Relaxed structures: RbKCd2P2

In RbKCd2P2, a fraction x of the P atoms was replaced by As. Every composition used one cell of 18 atoms with 6 of these sites, and the atoms and the lattice relaxed.

RbKCd2P2 (P-3m1), relaxed in HSE06 (VASP):
{"group": "P-3m1", "cell": {"a": 4.413, "c": 10.428}, "sites": [["Cd", "2d", "1/3", "2/3", 0.7403], ["K", "1b", 0, 0, 0.5], ["P", "2d", "1/3", "2/3", 0.2581], ["Rb", "1a", 0, 0, 0]]}

RbKCd2P2 (P-3m1), relaxed in PBEsol (GPAW):
{"group": "P-3m1", "cell": {"a": 4.36, "c": 10.229}, "sites": [["Cd", "2d", "1/3", "2/3", 0.2599], ["K", "1b", 0, 0, 0.5], ["P", "2d", "1/3", "2/3", 0.7418], ["Rb", "1a", 0, 0, 0]]}

Rb3K3Cd6AsP5 (P31m), relaxed in PBEsol (GPAW):
{"group": "P31m", "cell": {"a": 7.593, "c": 10.246}, "sites": [["As", "1a", 0, 0, 0.7429], ["Cd", "1a", 0, 0, 0.2598], ["Cd", "2b", "1/3", "2/3", 0.26], ["Cd", "3c", 0, 0.3416, 0.74], ["K", "3c", 0, 0.6673, 0.4989], ["P", "2b", "1/3", "2/3", 0.7415], ["P", "3c", 0, 0.3334, 0.2581], ["Rb", "3c", 0, 0.6665, 0.0012]]}

Rb3K3Cd6AsP5 (P31m), relaxed in r2SCAN (VASP):
{"group": "P31m", "cell": {"a": 7.676, "c": 10.316}, "sites": [["As", "1a", 0, 0, 0.7419], ["Cd", "1a", 0, 0, 0.2603], ["Cd", "2b", "1/3", "2/3", 0.2605], ["Cd", "3c", 0, 0.3413, 0.7394], ["K", "3c", 0, 0.6672, 0.4989], ["P", "2b", "1/3", "2/3", 0.7409], ["P", "3c", 0, 0.3334, 0.2589], ["Rb", "3c", 0, 0.6665, 0.0011]]}

Rb3K3Cd6As4P2 (C2/m), relaxed in PBEsol (GPAW):
{"group": "C2/m", "cell": {"a": 7.719, "b": 13.381, "c": 10.307, "beta": 90.01}, "sites": [["As", "8j", 0.1669, 0.1666, 0.2574], ["Cd", "4i", 0.1586, 0.5, 0.7396], ["Cd", "8j", 0.1708, 0.1626, 0.7397], ["K", "2c", 0, 0, 0.5], ["K", "4h", 0, 0.3327, 0.5], ["P", "4i", 0.1668, 0.5, 0.2588], ["Rb", "2a", 0, 0, 0], ["Rb", "4g", 0, 0.3334, 0]]}

Rb3K3Cd6As4P2 (C2/m), relaxed in r2SCAN (VASP):
{"group": "C2/m", "cell": {"a": 7.797, "b": 13.504, "c": 10.357, "beta": 90.0}, "sites": [["As", "8j", 0.1667, 0.1666, 0.2582], ["Cd", "4i", 0.1588, 0.5, 0.739], ["Cd", "8j", 0.1705, 0.1627, 0.7392], ["K", "2c", 0, 0, 0.5], ["K", "4h", 0, 0.3327, 0.5], ["P", "4i", 0.1667, 0.5, 0.2595], ["Rb", "2a", 0, 0, 0], ["Rb", "4g", 0, 0.3334, 0]]}

Rb3K3Cd6As5P (P31m), relaxed in PBEsol (GPAW):
{"group": "P31m", "cell": {"a": 7.766, "c": 10.314}, "sites": [["As", "2b", "1/3", "2/3", 0.7425], ["As", "3c", 0, 0.3333, 0.2575], ["Cd", "1a", 0, 0, 0.2608], ["Cd", "2b", "1/3", "2/3", 0.2607], ["Cd", "3c", 0, 0.3252, 0.7396], ["K", "3c", 0, 0.666, 0.5015], ["P", "1a", 0, 0, 0.7411], ["Rb", "3c", 0, 0.6667, 0.9986]]}

Rb3K3Cd6As5P (P31m), relaxed in r2SCAN (VASP):
{"group": "P31m", "cell": {"a": 7.839, "c": 10.364}, "sites": [["As", "2b", "1/3", "2/3", 0.7417], ["As", "3c", 0, 0.3333, 0.2584], ["Cd", "1a", 0, 0, 0.2612], ["Cd", "2b", "1/3", "2/3", 0.2611], ["Cd", "3c", 0, 0.3255, 0.7391], ["K", "3c", 0, 0.666, 0.501], ["P", "1a", 0, 0, 0.7407], ["Rb", "3c", 0, 0.6667, 0.999]]}

RbKCd2As2 (P-3m1), relaxed in PBEsol (GPAW):
{"group": "P-3m1", "cell": {"a": 4.508, "c": 10.32}, "sites": [["As", "2d", "1/3", "2/3", 0.2577], ["Cd", "2d", "1/3", "2/3", 0.7392], ["K", "1b", 0, 0, 0.5], ["Rb", "1a", 0, 0, 0]]}
